Relaxed structures: Cs3F2Cl

Films of Cs3F2Cl with (10-10) faces were cut to different thicknesses. Each has the bulk's composition, and bare surfaces. Indices refer to the conventional cell of the ordered crystal (P-3m1). The in-plane lattice was held at the bulk's, and all atoms relaxed.

Cs3F2Cl (P-3m1), relaxed in r2SCAN+rVV10:
{"group": "P-3m1", "cell": {"a": 4.382, "c": 10.994}, "sites": [["Cl", "1b", 0, 0, 0.5], ["Cs", "1a", 0, 0, 0], ["Cs", "2d", "1/3", "2/3", 0.2953], ["F", "2d", "1/3", "2/3", 0.8523]]}

The (10-10) surface of Cs3F2Cl (P-3m1), 3.8 Å film, relaxed in HSE06:
6
Lattice="4.482 0 0 0 11.1651 0 0 0 15.5343" pbc="T T F"
Cs 0 3.912 6
F 0 1.433 6.595
Cs 2.241 0 7.767
Cl 2.241 5.583 7.767
F 0 9.732 8.939
Cs 0 7.253 9.534

The (10-10) surface of Cs3F2Cl (P-3m1), 3.8 Å film, relaxed in PBEsol:
6
Lattice="4.3903 0 0 0 10.9609 0 0 0 15.5343" pbc="T T F"
Cs 0 3.863 5.995
F 0 1.415 6.606
Cs 2.195 0 7.767
Cl 2.195 5.48 7.767
F 0 9.545 8.929
Cs 0 7.098 9.54

The (10-10) surface of Cs3F2Cl (P-3m1), 3.8 Å film, relaxed in r2SCAN:
6
Lattice="4.4374 0 0 0 11.0961 0 0 0 15.5343" pbc="T T F"
Cs 0 3.896 5.949
F 0 1.411 6.558
Cs 2.219 0 7.767
Cl 2.219 5.548 7.767
F 0 9.685 8.976
Cs 0 7.2 9.586

The (10-10) surface of Cs3F2Cl (P-3m1), 3.8 Å film, relaxed in r2SCAN+rVV10:
6
Lattice="4.3825 0 0 0 10.9944 0 0 0 15.5343" pbc="T T F"
Cs 0 3.873 5.92
F 0 1.396 6.53
Cs 2.191 0 7.767
Cl 2.191 5.497 7.767
F 0 9.599 9.004
Cs 0 7.121 9.614

The (10-10) surface of Cs3F2Cl (P-3m1), 7.6 Å film, relaxed in HSE06:
12
Lattice="4.482 0 0 0 11.1651 0 0 0 19.3358" pbc="T T F"
Cs 0 3.105 6.661
F 0 10.017 7.088
Cl 2.241 5.239 7.453
Cs 2.241 11.136 8.058
Cs 0 7.643 8.589
F 0 2.022 9.133
F 2.241 9.143 10.203
Cs 2.241 3.522 10.747
Cs 0 0.03 11.278
Cl 0 5.926 11.883
F 2.241 1.148 12.248
Cs 2.241 8.06 12.675

The (10-10) surface of Cs3F2Cl (P-3m1), 7.6 Å film, relaxed in PBEsol:
12
Lattice="4.3903 0 0 0 10.9609 0 0 0 19.3358" pbc="T T F"
Cs 0 2.996 6.703
F 0 9.871 7.115
Cl 2.195 5.102 7.525
Cs 2.195 0.006 8.116
Cs 0 7.502 8.596
F 0 2 9.178
F 2.195 8.961 10.157
Cs 2.195 3.459 10.74
Cs 0 10.955 11.22
Cl 0 5.859 11.811
F 2.195 1.09 12.221
Cs 2.195 7.965 12.632

The (10-10) surface of Cs3F2Cl (P-3m1), 7.6 Å film, relaxed in r2SCAN:
12
Lattice="4.4374 0 0 0 11.0961 0 0 0 19.3358" pbc="T T F"
Cs 0 2.996 6.648
F 0 10.065 7.051
Cl 2.219 5.147 7.52
Cs 2.219 0.032 8.115
Cs 0 7.628 8.566
F 0 2.014 9.176
F 2.219 9.082 10.16
Cs 2.219 3.468 10.769
Cs 0 11.064 11.221
Cl 0 5.949 11.816
F 2.219 1.031 12.285
Cs 2.219 8.1 12.688

The (10-10) surface of Cs3F2Cl (P-3m1), 7.6 Å film, relaxed in r2SCAN+rVV10:
12
Lattice="4.3825 0 0 0 10.9944 0 0 0 19.3358" pbc="T T F"
Cs 0 2.916 6.657
F 0 10.064 6.997
Cl 2.191 5.064 7.586
Cs 2.191 0.062 8.145
Cs 0 7.578 8.537
F 0 2.005 9.211
F 2.191 8.989 10.125
Cs 2.191 3.416 10.799
Cs 0 10.933 11.191
Cl 0 5.93 11.749
F 2.191 0.93 12.339
Cs 2.191 8.079 12.679

The (10-10) surface of Cs3F2Cl (P-3m1), 11.4 Å film, relaxed in HSE06:
18
Lattice="4.482 0 0 0 11.1651 0 0 0 23.1373" pbc="T T F"
Cs 0 3.057 6.531
F 0 9.851 7.061
Cl 2.241 5.221 7.292
Cs 2.241 11.041 8.003
Cs 0 7.584 8.628
F 0 1.893 9
Cs 2.241 3.376 10.384
F 2.241 9.456 10.38
Cs 0 0 11.569
Cl 0 5.583 11.569
F 2.241 1.709 12.757
Cs 2.241 7.789 12.753
F 0 9.272 14.137
Cs 0 3.581 14.509
Cs 2.241 0.124 15.135
Cl 2.241 5.944 15.846
F 0 1.314 16.076
Cs 0 8.109 16.606

The (10-10) surface of Cs3F2Cl (P-3m1), 11.4 Å film, relaxed in PBEsol:
18
Lattice="4.3903 0 0 0 10.9609 0 0 0 23.1373" pbc="T T F"
Cs 0 2.986 6.617
F 0 9.688 7.107
Cl 2.195 5.125 7.403
Cs 2.195 10.868 8.062
Cs 0 7.468 8.7
F 0 1.851 9.065
Cs 2.195 3.309 10.406
F 2.195 9.273 10.373
Cs 0 0 11.569
Cl 0 5.48 11.569
Cs 2.195 7.652 12.731
F 2.195 1.687 12.764
F 0 9.11 14.072
Cs 0 3.493 14.437
Cs 2.195 0.092 15.075
Cl 2.195 5.836 15.734
F 0 1.273 16.03
Cs 0 7.975 16.52

The (10-10) surface of Cs3F2Cl (P-3m1), 11.4 Å film, relaxed in r2SCAN:
18
Lattice="4.4374 0 0 0 11.0961 0 0 0 23.1373" pbc="T T F"
Cs 0 2.993 6.546
F 0 9.877 7.032
Cl 2.219 5.19 7.354
Cs 2.219 11.029 8.053
Cs 0 7.609 8.667
F 0 1.86 9.047
Cs 2.219 3.346 10.382
F 2.219 9.378 10.36
Cs 0 0 11.569
Cl 0 5.548 11.569
F 2.219 1.718 12.778
Cs 2.219 7.751 12.755
F 0 9.236 14.09
Cs 0 3.487 14.471
Cs 2.219 0.068 15.084
Cl 2.219 5.906 15.783
F 0 1.219 16.105
Cs 0 8.103 16.592

The (10-10) surface of Cs3F2Cl (P-3m1), 11.4 Å film, relaxed in r2SCAN+rVV10:
18
Lattice="4.3825 0 0 0 10.9944 0 0 0 23.1373" pbc="T T F"
Cs 0 2.926 6.57
F 0 9.81 7.022
Cl 2.191 5.132 7.403
Cs 2.191 10.938 8.089
Cs 0 7.556 8.698
F 0 1.827 9.079
Cs 2.191 3.311 10.387
F 2.191 9.274 10.357
Cs 0 0 11.569
Cl 0 5.497 11.569
F 2.191 1.72 12.78
Cs 2.191 7.683 12.75
F 0 9.168 14.058
Cs 0 3.438 14.439
Cs 2.191 0.057 15.048
Cl 2.191 5.862 15.734
F 0 1.185 16.115
Cs 0 8.069 16.567

The (10-10) surface of Cs3F2Cl (P-3m1), 15.2 Å film, relaxed in HSE06:
24
Lattice="4.482 0 0 0 11.1651 0 0 0 26.9388" pbc="T T F"
Cs 0 3.006 6.497
F 0 9.921 7.036
Cl 2.241 5.18 7.244
Cs 2.241 11.055 8.038
Cs 0 7.59 8.549
F 0 1.926 9.007
Cs 2.241 3.394 10.347
F 2.241 9.411 10.364
Cl 0 5.658 11.461
Cs 0 11.085 11.567
F 2.241 1.64 12.799
Cs 2.241 7.811 12.808
Cs 0 3.354 14.131
F 0 9.526 14.14
Cs 2.241 0.08 15.372
Cl 2.241 5.507 15.478
F 0 1.754 16.575
Cs 0 7.772 16.592
F 2.241 9.239 17.931
Cs 2.241 3.575 18.39
Cs 0 0.111 18.9
Cl 0 5.985 19.695
F 2.241 1.244 19.903
Cs 2.241 8.159 20.442

The (10-10) surface of Cs3F2Cl (P-3m1), 15.2 Å film, relaxed in PBEsol:
24
Lattice="4.3903 0 0 0 10.9609 0 0 0 26.9388" pbc="T T F"
Cs 0 2.919 6.629
F 0 9.763 7.125
Cl 2.195 5.071 7.404
Cs 2.195 10.874 8.154
Cs 0 7.468 8.665
F 0 1.884 9.125
Cs 2.195 3.339 10.425
F 2.195 9.188 10.387
Cl 0 5.575 11.529
Cs 0 10.874 11.582
F 2.195 1.572 12.805
Cs 2.195 7.696 12.846
Cs 0 3.265 14.093
F 0 9.389 14.133
Cs 2.195 0.087 15.357
Cl 2.195 5.386 15.409
Cs 0 7.622 16.514
F 0 1.773 16.552
F 2.195 9.077 17.814
Cs 2.195 3.492 18.274
Cs 0 0.087 18.785
Cl 0 5.89 19.535
F 2.195 1.198 19.814
Cs 2.195 8.042 20.31

The (10-10) surface of Cs3F2Cl (P-3m1), 15.2 Å film, relaxed in r2SCAN:
24
Lattice="4.4374 0 0 0 11.0961 0 0 0 26.9388" pbc="T T F"
Cs 0 2.891 6.536
F 0 10.004 7.025
Cl 2.219 5.12 7.321
Cs 2.219 11.043 8.155
Cs 0 7.613 8.586
F 0 1.9 9.108
Cs 2.219 3.395 10.386
F 2.219 9.274 10.353
Cl 0 5.679 11.497
Cs 0 11.003 11.559
F 2.219 1.57 12.783
Cs 2.219 7.815 12.872
Cs 0 3.281 14.067
F 0 9.526 14.156
Cs 2.219 0.093 15.38
Cl 2.219 5.417 15.442
F 0 1.822 16.586
Cs 0 7.701 16.553
F 2.219 9.196 17.831
Cs 2.219 3.483 18.353
Cs 0 0.053 18.784
Cl 0 5.977 19.618
F 2.219 1.092 19.914
Cs 2.219 8.205 20.403
